Relaxed structures: GaAl4As4Sb

In GaAl4As4Sb, one As atom in 12 (site 4 of 4) was replaced by Ge or Te. All runs used one cell of 30 atoms, in which the atoms and the lattice relaxed.

Ge substituting for As (site 4 of 4) in GaAl4As4Sb (Cm), 1 in 12, relaxed in PBE (GPAW):
30
Lattice="-0.005 7.1468 0.0165 6.1868 -3.5777 0.0165 -2.1285 -1.2289 -16.9175" pbc="T T T"
Al 1.971 -1.241 -16.665
Al -0.113 2.318 -16.639
Al 4.033 2.324 -16.649
As 2.021 -1.218 -14.203
Ge -0.029 2.367 -14.187
As 4.079 2.356 -14.186
Al 4.088 -2.406 -13.467
Al 1.997 1.167 -13.446
Al -0.055 4.72 -13.446
As 4.097 -2.401 -10.957
As 2.05 1.167 -10.945
As -0.028 4.767 -10.945
Ga -0.028 -0.008 -10.146
Ga 4.102 -0.023 -10.13
Ga 2.023 3.551 -10.143
As -0.024 -0.009 -7.632
As 4.103 -0.019 -7.616
As 2.034 3.557 -7.625
Al 2.035 -1.21 -6.857
Al -0.029 2.366 -6.847
Al 4.092 2.365 -6.841
As 2.036 -1.215 -4.36
As -0.026 2.368 -4.348
As 4.089 2.368 -4.344
Al 4.094 -2.402 -3.555
Al 2.031 1.163 -3.565
Al -0.041 4.752 -3.565
Sb 4.106 -2.396 -0.866
Sb 2.05 1.187 -0.886
Sb -0.011 4.756 -0.886

Te substituting for As (site 4 of 4) in GaAl4As4Sb (Cm), 1 in 12, spin-polarized, relaxed in PBE (GPAW):
30
Lattice="0.0083 7.2145 -0.013 6.2522 -3.6 -0.013 -2.0339 -1.1743 -16.9391" pbc="T T T"
Al 2.14 -1.168 -16.795
Al 4.229 2.442 -16.808
As 2.114 -1.183 -14.295
Te 0.032 2.422 -14.283
As 4.203 2.427 -14.308
Al 4.034 -2.478 -13.375
Al 2.292 1.128 -13.377
Al 0.041 5.025 -13.377
As 4.191 -2.387 -10.928
As 2.114 1.218 -10.931
As 0.031 4.826 -10.931
Ga 2.124 3.629 -10.151
Ga 0.031 0.011 -10.137
Ga 4.196 0.027 -10.15
As 0.016 0.012 -7.629
As 4.189 0.013 -7.642
As 2.103 3.617 -7.645
Al 2.106 -1.19 -6.874
Al 0.024 2.417 -6.868
Al 4.193 2.424 -6.887
As 2.114 -1.187 -4.38
As 0.04 2.426 -4.375
As 4.2 2.429 -4.393
Al 4.208 -2.377 -3.627
Al 2.122 1.217 -3.621
Al 0.033 4.834 -3.621
Sb 4.205 -2.378 -0.927
Sb 2.085 1.161 -0.922
Sb -0.033 4.83 -0.922
Al 2.096 3.613 -0.07
